Relaxed structures: Nb6Mo5Ni

In Nb6Mo5Ni, every Mo atom was replaced by V, Cr or W. Each began in the structure of Nb6Mo5Ni, and the atoms and the lattice relaxed within its symmetry.

Nb6Mo5Ni (Immm), relaxed in PBEsol:
{"group": "Immm", "cell": {"a": 4.489, "b": 6.348, "c": 13.454}, "sites": [["Mo", "2b", 0, 0.5, 0.5], ["Mo", "4i", 0, 0, 0.1672], ["Mo", "4j", 0, 0.5, 0.1627], ["Nb", "4g", 0, 0.2477, 0], ["Nb", "8l", 0, 0.2509, 0.3333], ["Ni", "2c", 0, 0, 0.5]]}

Nb6Mo5Ni (Immm), relaxed in HSE06:
{"group": "Immm", "cell": {"a": 4.499, "b": 6.367, "c": 13.517}, "sites": [["Mo", "2b", 0, 0.5, 0.5], ["Mo", "4i", 0, 0, 0.1672], ["Mo", "4j", 0, 0.5, 0.1621], ["Nb", "4g", 0, 0.2458, 0], ["Nb", "8l", 0, 0.252, 0.3324], ["Ni", "2c", 0, 0, 0.5]]}

Nb6Mo5Ni (Immm), relaxed in HISS:
{"group": "Immm", "cell": {"a": 4.489, "b": 6.361, "c": 13.518}, "sites": [["Mo", "2b", 0, 0.5, 0.5], ["Mo", "4i", 0, 0, 0.1672], ["Mo", "4j", 0, 0.5, 0.1618], ["Nb", "4g", 0, 0.2455, 0], ["Nb", "8l", 0, 0.2523, 0.3321], ["Ni", "2c", 0, 0, 0.5]]}

Nb6V5Ni (Immm), relaxed in PBEsol:
{"group": "Immm", "cell": {"a": 4.475, "b": 6.22, "c": 12.979}, "sites": [["Nb", "4g", 0, 0.2504, 0], ["Nb", "8l", 0, 0.251, 0.3333], ["Ni", "2c", 0, 0, 0.5], ["V", "2b", 0, 0.5, 0.5], ["V", "4i", 0, 0, 0.1653], ["V", "4j", 0, 0.5, 0.1672]]}

Nb6V5Ni (Immm), relaxed in HSE06:
{"group": "Immm", "cell": {"a": 4.604, "b": 6.288, "c": 12.694}, "sites": [["Nb", "4g", 0, 0.2511, 0], ["Nb", "8l", 0, 0.2527, 0.3318], ["Ni", "2c", 0, 0, 0.5], ["V", "2b", 0, 0.5, 0.5], ["V", "4i", 0, 0, 0.1645], ["V", "4j", 0, 0.5, 0.169]]}

Nb6V5Ni (Immm), relaxed in HISS:
{"group": "Immm", "cell": {"a": 4.657, "b": 6.327, "c": 12.494}, "sites": [["Nb", "4g", 0, 0.2539, 0], ["Nb", "8l", 0, 0.2529, 0.3314], ["Ni", "2c", 0, 0, 0.5], ["V", "2b", 0, 0.5, 0.5], ["V", "4i", 0, 0, 0.1639], ["V", "4j", 0, 0.5, 0.1694]]}

Nb6Cr5Ni (Immm), relaxed in PBEsol:
{"group": "Immm", "cell": {"a": 4.333, "b": 6.117, "c": 12.951}, "sites": [["Cr", "2b", 0, 0.5, 0.5], ["Cr", "4i", 0, 0, 0.1665], ["Cr", "4j", 0, 0.5, 0.1648], ["Nb", "4g", 0, 0.2452, 0], ["Nb", "8l", 0, 0.2518, 0.3321], ["Ni", "2c", 0, 0, 0.5]]}

Nb6Cr5Ni (Immm), relaxed in HSE06:
{"group": "Immm", "cell": {"a": 4.349, "b": 6.146, "c": 13.0}, "sites": [["Cr", "2b", 0, 0.5, 0.5], ["Cr", "4i", 0, 0, 0.1665], ["Cr", "4j", 0, 0.5, 0.164], ["Nb", "4g", 0, 0.2417, 0], ["Nb", "8l", 0, 0.2541, 0.3302], ["Ni", "2c", 0, 0, 0.5]]}

Nb6Cr5Ni (Immm), relaxed in HISS:
{"group": "Immm", "cell": {"a": 4.353, "b": 6.143, "c": 12.972}, "sites": [["Cr", "2b", 0, 0.5, 0.5], ["Cr", "4i", 0, 0, 0.1665], ["Cr", "4j", 0, 0.5, 0.1639], ["Nb", "4g", 0, 0.241, 0], ["Nb", "8l", 0, 0.2549, 0.3297], ["Ni", "2c", 0, 0, 0.5]]}

Nb6W5Ni (Immm), relaxed in PBEsol:
{"group": "Immm", "cell": {"a": 4.509, "b": 6.367, "c": 13.511}, "sites": [["Nb", "4g", 0, 0.2492, 0], ["Nb", "8l", 0, 0.2499, 0.3338], ["Ni", "2c", 0, 0, 0.5], ["W", "2b", 0, 0.5, 0.5], ["W", "4i", 0, 0, 0.1667], ["W", "4j", 0, 0.5, 0.1646]]}

Nb6W5Ni (Immm), relaxed in HSE06:
{"group": "Immm", "cell": {"a": 4.522, "b": 6.39, "c": 13.578}, "sites": [["Nb", "4g", 0, 0.2469, 0], ["Nb", "8l", 0, 0.2511, 0.333], ["Ni", "2c", 0, 0, 0.5], ["W", "2b", 0, 0.5, 0.5], ["W", "4i", 0, 0, 0.1667], ["W", "4j", 0, 0.5, 0.1639]]}

Nb6W5Ni (Immm), relaxed in HISS:
{"group": "Immm", "cell": {"a": 4.521, "b": 6.378, "c": 13.569}, "sites": [["Nb", "4g", 0, 0.247, 0], ["Nb", "8l", 0, 0.2512, 0.3329], ["Ni", "2c", 0, 0, 0.5], ["W", "2b", 0, 0.5, 0.5], ["W", "4i", 0, 0, 0.1666], ["W", "4j", 0, 0.5, 0.1641]]}

Nb6Cr5Ni (Immm), held on the lattice of Nb6Mo5Ni, relaxed in r2SCAN:
{"group": "Immm", "cell": {"a": 4.521, "b": 6.395, "c": 13.565}, "sites": [["Cr", "2b", 0, 0.5, 0.5], ["Cr", "4i", 0, 0, 0.166], ["Cr", "4j", 0, 0.5, 0.166], ["Nb", "4g", 0, 0.2418, 0], ["Nb", "8l", 0, 0.2534, 0.3306], ["Ni", "2c", 0, 0, 0.5]]}

Nb6Cr5Ni (Immm), held on the lattice of Nb6Mo5Ni, relaxed in PBEsol:
{"group": "Immm", "cell": {"a": 4.488, "b": 6.348, "c": 13.454}, "sites": [["Cr", "2b", 0, 0.5, 0.5], ["Cr", "4i", 0, 0, 0.1659], ["Cr", "4j", 0, 0.5, 0.1661], ["Nb", "4g", 0, 0.2434, 0], ["Nb", "8l", 0, 0.2524, 0.3315], ["Ni", "2c", 0, 0, 0.5]]}

Nb6Cr5Ni (Immm), held on the lattice of Nb6Mo5Ni, relaxed in HSE06:
{"group": "Immm", "cell": {"a": 4.5, "b": 6.367, "c": 13.516}, "sites": [["Cr", "2b", 0, 0.5, 0.5], ["Cr", "4i", 0, 0, 0.1658], ["Cr", "4j", 0, 0.5, 0.166], ["Nb", "4g", 0, 0.2383, 0], ["Nb", "8l", 0, 0.2557, 0.3289], ["Ni", "2c", 0, 0, 0.5]]}

Nb6Cr5Ni (Immm), held on the lattice of Nb6Mo5Ni, relaxed in HISS:
{"group": "Immm", "cell": {"a": 4.489, "b": 6.361, "c": 13.518}, "sites": [["Cr", "2b", 0, 0.5, 0.5], ["Cr", "4i", 0, 0, 0.1656], ["Cr", "4j", 0, 0.5, 0.1659], ["Nb", "4g", 0, 0.2374, 0], ["Nb", "8l", 0, 0.2567, 0.3283], ["Ni", "2c", 0, 0, 0.5]]}
